Relaxed structures: Zr2PbGeS6Se2

Biaxial strain was applied to Zr2PbGeS6Se2 in the (100) plane. Positive strain is tensile. Indices refer to the conventional cell of the ordered crystal (Cm). The atoms and the rest of the lattice relaxed, so that the only stress is the imposed one.

Zr2PbGeS6Se2 (Cm), -0.5% biaxial strain in the (100) plane, relaxed in r2SCAN+D3(BJ):
{"group": "Cm", "cell": {"a": 14.328, "b": 3.665, "c": 10.763, "beta": 90.38}, "sites": [["Ge", "2a", 0.2128, 0.5, 0.2967], ["Pb", "2a", 0.2921, 0, 0.8007], ["S", "2a", 0.0145, 0.5, 0.0205], ["S", "2a", 0.0918, 0.5, 0.8581], ["S", "2a", 0.1118, 0, 0.2582], ["S", "2a", 0.4013, 0, 0.3304], ["S", "2a", 0.407, 0.5, 0.7326], ["S", "2a", 0.4785, 0, 0.4937], ["Se", "2a", 0.2182, 0, 0.563], ["Se", "2a", 0.2777, 0.5, 0.0834], ["Zr", "2a", 0.1456, 0, 0.0163], ["Zr", "2a", 0.3486, 0.5, 0.4924]]}

Zr2PbGeS6Se2 (Cm), -0.5% biaxial strain in the (100) plane, relaxed in rVV10:
{"group": "Cm", "cell": {"a": 14.207, "b": 3.72, "c": 11.015, "beta": 90.54}, "sites": [["Ge", "2a", 0.2068, 0.5, 0.299], ["Pb", "2a", 0.2992, 0, 0.8029], ["S", "2a", 0.0108, 0.5, 0.0152], ["S", "2a", 0.0951, 0.5, 0.8587], ["S", "2a", 0.1036, 0, 0.2537], ["S", "2a", 0.3985, 0, 0.332], ["S", "2a", 0.4152, 0.5, 0.7268], ["S", "2a", 0.4811, 0, 0.4913], ["Se", "2a", 0.2164, 0, 0.5663], ["Se", "2a", 0.2792, 0.5, 0.0864], ["Zr", "2a", 0.145, 0, 0.0186], ["Zr", "2a", 0.3489, 0.5, 0.495]]}

Zr2PbGeS6Se2 (Cm), +0.5% biaxial strain in the (100) plane, relaxed in r2SCAN+D3(BJ):
{"group": "Cm", "cell": {"a": 14.173, "b": 3.702, "c": 10.872, "beta": 90.44}, "sites": [["Ge", "2a", 0.2118, 0.5, 0.2959], ["Pb", "2a", 0.2934, 0, 0.7993], ["S", "2a", 0.014, 0.5, 0.0204], ["S", "2a", 0.0928, 0.5, 0.8605], ["S", "2a", 0.1107, 0, 0.2561], ["S", "2a", 0.4001, 0, 0.3321], ["S", "2a", 0.4082, 0.5, 0.73], ["S", "2a", 0.4789, 0, 0.4931], ["Se", "2a", 0.2176, 0, 0.5637], ["Se", "2a", 0.2783, 0.5, 0.0849], ["Zr", "2a", 0.146, 0, 0.0172], ["Zr", "2a", 0.3482, 0.5, 0.4927]]}

Zr2PbGeS6Se2 (Cm), +0.5% biaxial strain in the (100) plane, relaxed in rVV10:
{"group": "Cm", "cell": {"a": 14.015, "b": 3.758, "c": 11.126, "beta": 90.69}, "sites": [["Ge", "2a", 0.2043, 0.5, 0.2986], ["Pb", "2a", 0.3022, 0, 0.8024], ["S", "2a", 0.0098, 0.5, 0.013], ["S", "2a", 0.0973, 0.5, 0.8603], ["S", "2a", 0.1009, 0, 0.2507], ["S", "2a", 0.3964, 0, 0.3341], ["S", "2a", 0.4176, 0.5, 0.724], ["S", "2a", 0.4818, 0, 0.4905], ["Se", "2a", 0.2158, 0, 0.5681], ["Se", "2a", 0.2799, 0.5, 0.089], ["Zr", "2a", 0.1455, 0, 0.0195], ["Zr", "2a", 0.3483, 0.5, 0.496]]}

Zr2PbGeS6Se2 (Cm), +1% biaxial strain in the (100) plane, relaxed in r2SCAN+D3(BJ):
{"group": "Cm", "cell": {"a": 14.094, "b": 3.72, "c": 10.926, "beta": 90.49}, "sites": [["Ge", "2a", 0.211, 0.5, 0.2957], ["Pb", "2a", 0.2943, 0, 0.7988], ["S", "2a", 0.0137, 0.5, 0.02], ["S", "2a", 0.0936, 0.5, 0.8615], ["S", "2a", 0.11, 0, 0.255], ["S", "2a", 0.3993, 0, 0.333], ["S", "2a", 0.409, 0.5, 0.7286], ["S", "2a", 0.479, 0, 0.4928], ["Se", "2a", 0.2173, 0, 0.5643], ["Se", "2a", 0.2786, 0.5, 0.0859], ["Zr", "2a", 0.1463, 0, 0.0177], ["Zr", "2a", 0.3479, 0.5, 0.4929]]}

Zr2PbGeS6Se2 (Cm), +1% biaxial strain in the (100) plane, relaxed in rVV10:
{"group": "Cm", "cell": {"a": 13.93, "b": 3.776, "c": 11.181, "beta": 90.77}, "sites": [["Ge", "2a", 0.2035, 0.5, 0.2982], ["Pb", "2a", 0.3031, 0, 0.8017], ["S", "2a", 0.0094, 0.5, 0.0125], ["S", "2a", 0.0981, 0.5, 0.8613], ["S", "2a", 0.1, 0, 0.2494], ["S", "2a", 0.3957, 0, 0.3351], ["S", "2a", 0.4185, 0.5, 0.7228], ["S", "2a", 0.4823, 0, 0.4903], ["Se", "2a", 0.2156, 0, 0.5684], ["Se", "2a", 0.2801, 0.5, 0.0899], ["Zr", "2a", 0.1456, 0, 0.02], ["Zr", "2a", 0.3482, 0.5, 0.4963]]}

Zr2PbGeS6Se2 (Cm), +1% biaxial strain in the (100) plane, other dimensions held, relaxed in r2SCAN+D3(BJ):
{"group": "Cm", "cell": {"a": 14.242, "b": 3.72, "c": 10.926, "beta": 90.43}, "sites": [["Ge", "2a", 0.2127, 0.5, 0.295], ["Pb", "2a", 0.2924, 0, 0.7976], ["S", "2a", 0.0152, 0.5, 0.0225], ["S", "2a", 0.0925, 0.5, 0.8624], ["S", "2a", 0.1122, 0, 0.2559], ["S", "2a", 0.4002, 0, 0.3329], ["S", "2a", 0.4067, 0.5, 0.7292], ["S", "2a", 0.4779, 0, 0.4936], ["Se", "2a", 0.2182, 0, 0.5624], ["Se", "2a", 0.2779, 0.5, 0.0842], ["Zr", "2a", 0.1462, 0, 0.0178], ["Zr", "2a", 0.3481, 0.5, 0.4924]]}

Zr2PbGeS6Se2 (Cm), +1% biaxial strain in the (100) plane, other dimensions held, relaxed in rVV10:
{"group": "Cm", "cell": {"a": 14.114, "b": 3.776, "c": 11.181, "beta": 90.6}, "sites": [["Ge", "2a", 0.206, 0.5, 0.2974], ["Pb", "2a", 0.3003, 0, 0.8001], ["S", "2a", 0.011, 0.5, 0.0162], ["S", "2a", 0.0963, 0.5, 0.8626], ["S", "2a", 0.1031, 0, 0.2512], ["S", "2a", 0.3971, 0, 0.3347], ["S", "2a", 0.4156, 0.5, 0.7236], ["S", "2a", 0.4809, 0, 0.491], ["Se", "2a", 0.2168, 0, 0.566], ["Se", "2a", 0.2791, 0.5, 0.0875], ["Zr", "2a", 0.1454, 0, 0.0203], ["Zr", "2a", 0.3486, 0.5, 0.4955]]}
